Relaxed structures: Nb2WTiO8

Films of Nb2WTiO8 with (010) faces were cut to different thicknesses. Each has the bulk's composition, and bare surfaces. Indices refer to the conventional cell of the ordered crystal (Cmmm). The in-plane lattice was held at the bulk's, and all atoms relaxed.

Nb2WTiO8 (Cmmm), relaxed in r2SCAN+rVV10:
{"group": "Cmmm", "cell": {"a": 6.76, "b": 6.863, "c": 5.824}, "sites": [["Nb", "4l", 0, 0.5, 0.2266], ["O", "4i", 0, 0.2764, 0], ["O", "4j", 0, 0.2819, 0.5], ["O", "8o", 0.2058, 0, 0.2608], ["Ti", "2a", 0, 0, 0], ["W", "2d", 0, 0, 0.5]]}

The (010) surface of Nb2WTiO8 (Cmmm), 3.4 Å film, relaxed in r2SCAN:
12
Lattice="5.8356 0 0 0 6.7733 0 0 0 15.976" pbc="T T F"
O 0 0 6.711
O 2.918 0 6.712
Nb 1.461 0 7.988
Nb 4.374 0 7.988
O 1.487 2.104 7.988
O 4.349 2.104 7.988
Ti 0 3.387 7.988
W 2.918 3.387 7.988
O 1.487 4.669 7.988
O 4.349 4.669 7.988
O 0 0 9.265
O 2.918 0 9.264

The (010) surface of Nb2WTiO8 (Cmmm), 3.4 Å film, relaxed in PBEsol:
12
Lattice="5.7645 0 0 0 6.803 0 0 0 15.976" pbc="T T F"
O 0 0 6.7
O 2.882 0 6.702
Nb 1.443 0 7.988
Nb 4.322 0 7.988
O 1.458 2.106 7.988
O 4.307 2.106 7.988
Ti 0 3.402 7.988
W 2.882 3.402 7.988
O 1.458 4.697 7.988
O 4.307 4.697 7.988
O 0 0 9.276
O 2.882 0 9.274

The (010) surface of Nb2WTiO8 (Cmmm), 3.4 Å film, relaxed in r2SCAN+rVV10:
12
Lattice="5.8275 0 0 0 6.7584 0 0 0 15.976" pbc="T T F"
O 0 0 6.71
O 2.914 0 6.712
Nb 1.459 0 7.988
Nb 4.368 0 7.988
O 1.483 2.098 7.988
O 4.344 2.098 7.988
Ti 0 3.379 7.988
W 2.914 3.379 7.988
O 1.483 4.66 7.988
O 4.344 4.66 7.988
O 0 0 9.266
O 2.914 0 9.264

The (010) surface of Nb2WTiO8 (Cmmm), 6.9 Å film, relaxed in r2SCAN:
24
Lattice="5.8356 0 0 0 6.7733 0 0 0 19.4052" pbc="T T F"
O 0 0 6.423
O 2.918 0 6.468
Nb 1.439 0 7.629
Nb 4.396 0 7.629
O 1.503 2.059 7.872
O 4.332 2.059 7.872
O 1.503 4.714 7.872
O 4.332 4.714 7.872
Ti 0 3.387 8.345
W 2.918 3.387 8.363
O 0 0 9.167
O 2.918 0 9.207
O 0 3.387 10.238
O 2.918 3.387 10.198
W 2.918 0 11.042
Ti 0 0 11.06
O 1.503 1.327 11.533
O 4.332 1.327 11.533
O 1.503 5.446 11.533
O 4.332 5.446 11.533
Nb 1.439 3.387 11.777
Nb 4.396 3.387 11.777
O 2.918 3.387 12.937
O 0 3.387 12.982

The (010) surface of Nb2WTiO8 (Cmmm), 6.9 Å film, relaxed in PBEsol:
24
Lattice="5.7645 0 0 0 6.803 0 0 0 19.4052" pbc="T T F"
O 0 0 6.42
O 2.882 0 6.456
Nb 1.424 0 7.646
Nb 4.341 0 7.646
O 1.486 2.063 7.882
O 4.278 2.063 7.882
O 1.486 4.74 7.882
O 4.278 4.74 7.882
Ti 0 3.402 8.341
W 2.882 3.402 8.347
O 0 0 9.191
O 2.882 0 9.221
O 0 3.402 10.214
O 2.882 3.402 10.185
Ti 0 0 11.064
W 2.882 0 11.058
O 1.486 1.338 11.523
O 4.278 1.338 11.523
O 1.486 5.465 11.523
O 4.278 5.465 11.523
Nb 1.424 3.402 11.759
Nb 4.341 3.402 11.759
O 2.882 3.402 12.949
O 0 3.402 12.986

The (010) surface of Nb2WTiO8 (Cmmm), 6.9 Å film, relaxed in r2SCAN+rVV10:
24
Lattice="5.8275 0 0 0 6.7584 0 0 0 19.4052" pbc="T T F"
O 0 0 6.421
O 2.914 0 6.466
Nb 1.437 0 7.629
Nb 4.39 0 7.629
O 1.5 2.054 7.877
O 4.327 2.054 7.877
O 1.5 4.705 7.877
O 4.327 4.705 7.877
Ti 0 3.379 8.349
W 2.914 3.379 8.369
O 0 0 9.166
O 2.914 0 9.202
O 0 3.379 10.239
O 2.914 3.379 10.203
W 2.914 0 11.037
Ti 0 0 11.056
O 1.5 1.325 11.528
O 4.327 1.325 11.528
O 1.5 5.433 11.528
O 4.327 5.433 11.528
Nb 1.437 3.379 11.777
Nb 4.39 3.379 11.777
O 2.914 3.379 12.939
O 0 3.379 12.984

The (010) surface of Nb2WTiO8 (Cmmm), 10.3 Å film, relaxed in r2SCAN+rVV10:
36
Lattice="5.8275 0 0 0 6.7584 0 0 0 22.8344" pbc="T T F"
O 0 0 6.694
O 2.914 0 6.711
O 1.455 2.056 7.799
O 4.373 2.056 7.799
O 1.455 4.702 7.799
O 4.373 4.702 7.799
Nb 1.446 0 7.899
Nb 4.381 0 7.899
W 2.914 3.379 8.027
Ti 0 3.379 8.219
O 0 0 9.365
O 2.914 0 9.399
O 2.914 3.379 9.856
O 0 3.379 10.02
Ti 0 0 11.417
W 2.914 0 11.417
O 1.468 1.343 11.417
O 4.359 1.343 11.417
Nb 1.588 3.379 11.417
Nb 4.239 3.379 11.417
O 1.468 5.415 11.417
O 4.359 5.415 11.417
O 0 3.379 12.815
O 2.914 3.379 12.979
O 2.914 0 13.436
O 0 0 13.469
Ti 0 3.379 14.616
W 2.914 3.379 14.807
Nb 1.446 0 14.936
Nb 4.381 0 14.936
O 1.455 2.056 15.035
O 4.373 2.056 15.035
O 1.455 4.702 15.035
O 4.373 4.702 15.035
O 0 0 16.14
O 2.914 0 16.124
